Y2PdSe (R-3m)

The starting structure is a calculated one from the Alexandria database (agm001935554).

Method
r2SCAN: meta-GGA DFT (VASP), gave the structure
HSE06: hybrid DFT (VASP), at the r2SCAN geometry
PBEsol: plane-wave DFT (VASP), relaxed for itself
SevenNet-l3i5: machine-learned potential, relaxed for itself

Computing times, on virtual CPUs of a shared Intel Xeon server
Method | k-points | One run
r2SCAN (VASP) | 12×12×12 | not given
r2SCAN (GPAW) | 12×12×12 | 8 min on 8 CPUs
PBEsol (VASP) | 12×12×12 | not given
TM (VASP) | 12×12×12 | not given
HSE06 (VASP) | 12×12×12 | not given
SevenNet-l3i5 | n/a | under 1 s on 1 CPU
One run is the wall time to compute the 4-atom cell from scratch, at fixed geometry with those k-points, plus any analysis of its bands, orbitals and charges, which differs between methods. HSE06 (VASP) takes its exact exchange from every second k-point along each axis.

The Fermi velocity is from interpolated bands, which at times puts it 10 to 20% too low. HSE06 tends to make a metal's bands too wide and its moments too large, so a GGA is often nearer to measurement. The density of states is a broadened average over interpolated bands, and can be 20% or more from the value at the Fermi level itself.

Structure
The crystal is trigonal, R-3m (No. 166, hexagonal axes), with a = 3.990 Å, c = 21.268 Å. Its sites are Se 3b (0, 0, 1/2); Y 6c (0, 0, 0.2546); Pd 3a (0, 0, 0).

Properties
Property | r2SCAN | HSE06 | PBEsol | SevenNet-l3i5
Formation energy (eV/atom) | −1.418 | n/a | −1.266 | −1.239
Volume per atom (Å³) | 24.44 | n/a | 23.50 | 25.42
Bulk modulus (GPa) | n/a | n/a | n/a | 57
Density of states at E_F (states/eV per atom) | 0.68 | 0.56 | 0.68 | n/a
Highest phonon at Γ (cm⁻¹) | n/a | n/a | 184 | 150
Mean Fermi velocity (10⁵ m/s) | 3.5 | 4.2 | 3.6 | n/a

It has no band gap in r2SCAN. It has none in HSE06 either.

Stability
At 0 K, PBEsol finds no imaginary vibration at the zone centre.